Monoclinic Zr4Au from first principles

Zr4Au was modelled from Zr4Ag (C2/m) by replacing Ag by Au.

How was it computed?
VASP relaxed the cell in r2SCAN, with PBE PAW potentials (Zr_sv, Au), a 520 eV cutoff, Gaussian smearing of 0.1 eV. A copy was also relaxed with PBEsol (Quantum ESPRESSO) and the machine-learned potential PET-OMAD-S.

Computing times, on virtual CPUs of a shared Intel Xeon server
Method | k-points | One run
r2SCAN (VASP) | 13×13×13 | not given
r2SCAN (GPAW) | 13×13×13 | 34 min on 8 CPUs
PBEsol (Quantum ESPRESSO) | 13×13×13 | not given
OFR2 (VASP) | 13×13×13 | not given
PET-OMAD-S | n/a | under 1 s on 1 CPU
One run is the wall time to compute the 5-atom cell from scratch, at fixed geometry with those k-points, plus any analysis of its bands, orbitals and charges, which differs between methods.

A machine-learned potential finds that this structure, once disturbed, distorts and gains at least 19 meV per atom. The density of states is a broadened average over interpolated bands, and can be 20% or more from the value at the Fermi level itself.

What does the calculation predict?
Method | Formation energy (eV/atom) | Volume per atom (Å³) | Bulk modulus (GPa) | Density of states at E_F (states/eV per atom)
r2SCAN | −0.232 | 21.81 | n/a | 1.05
PBEsol | −0.235 | 20.98 | n/a | 1.08
PET-OMAD-S | −0.235 | 21.02 | 96 | n/a

It has no band gap in r2SCAN, and the states at the Fermi level are mainly Zr d. The force field EAM has no result, as it relaxes the crystal to another structure.

What is known of its stability?
At 0 K, PET-OMAD-S finds a vibration that is very soft or unstable.

Where are the atoms?
The crystal is monoclinic (C2/m). Its primitive cell in POSCAR format:
Zr4Au
1.0
0 -3.2984 0
-5.4981 1.6492 0.0106
-0.6354 1.6492 -6.0132
Zr Au
4 1
Direct
0.7816 0.369 0.1943
0.2184 0.631 0.8057
0.5841 0.7865 0.3816
0.4159 0.2135 0.6184
0 0 0